Relaxed structures: Co3Cu4Pt

Biaxial strain was applied to Co3Cu4Pt in the (0001) plane. Positive strain is tensile. The atoms and the rest of the lattice relaxed, so that the only stress is the imposed one.

Co3Cu4Pt (P3m1), +0.8% biaxial strain in the (0001) plane, spin-polarized, relaxed in PBEsol (VASP):
{"group": "P3m1", "cell": {"a": 2.574, "c": 16.46}, "sites": [["Co", "1a", 0, 0, 0.5109], ["Co", "1a", 0, 0, 0.9936], ["Co", "1b", "1/3", "2/3", 0.6237], ["Cu", "1a", 0, 0, 0.7469], ["Cu", "1b", "1/3", "2/3", 0.1156], ["Cu", "1c", "2/3", "1/3", 0.3869], ["Cu", "1c", "2/3", "1/3", 0.8712], ["Pt", "1a", 0, 0, 0.2513]]}

Co3Cu4Pt (P3m1), +1.6% biaxial strain in the (0001) plane, spin-polarized, relaxed in PBEsol (VASP):
{"group": "P3m1", "cell": {"a": 2.595, "c": 16.363}, "sites": [["Co", "1a", 0, 0, 0.5109], ["Co", "1a", 0, 0, 0.9936], ["Co", "1b", "1/3", "2/3", 0.6237], ["Cu", "1a", 0, 0, 0.7469], ["Cu", "1b", "1/3", "2/3", 0.1156], ["Cu", "1c", "2/3", "1/3", 0.3868], ["Cu", "1c", "2/3", "1/3", 0.8712], ["Pt", "1a", 0, 0, 0.2512]]}

Co3Cu4Pt (P3m1), +2.4% biaxial strain in the (0001) plane, spin-polarized, relaxed in PBEsol (VASP):
{"group": "P3m1", "cell": {"a": 2.615, "c": 16.267}, "sites": [["Co", "1a", 0, 0, 0.5109], ["Co", "1a", 0, 0, 0.9936], ["Co", "1b", "1/3", "2/3", 0.6237], ["Cu", "1a", 0, 0, 0.747], ["Cu", "1b", "1/3", "2/3", 0.1157], ["Cu", "1c", "2/3", "1/3", 0.3866], ["Cu", "1c", "2/3", "1/3", 0.8712], ["Pt", "1a", 0, 0, 0.2512]]}

Co3Cu4Pt (P3m1), +2.4% biaxial strain in the (0001) plane, other dimensions held, spin-polarized, relaxed in PBEsol (VASP):
{"group": "P3m1", "cell": {"a": 2.615, "c": 16.552}, "sites": [["Co", "1a", 0, 0, 0.511], ["Co", "1a", 0, 0, 0.9939], ["Co", "1b", "1/3", "2/3", 0.6231], ["Cu", "1a", 0, 0, 0.7466], ["Cu", "1b", "1/3", "2/3", 0.1161], ["Cu", "1c", "2/3", "1/3", 0.3866], ["Cu", "1c", "2/3", "1/3", 0.8714], ["Pt", "1a", 0, 0, 0.2514]]}
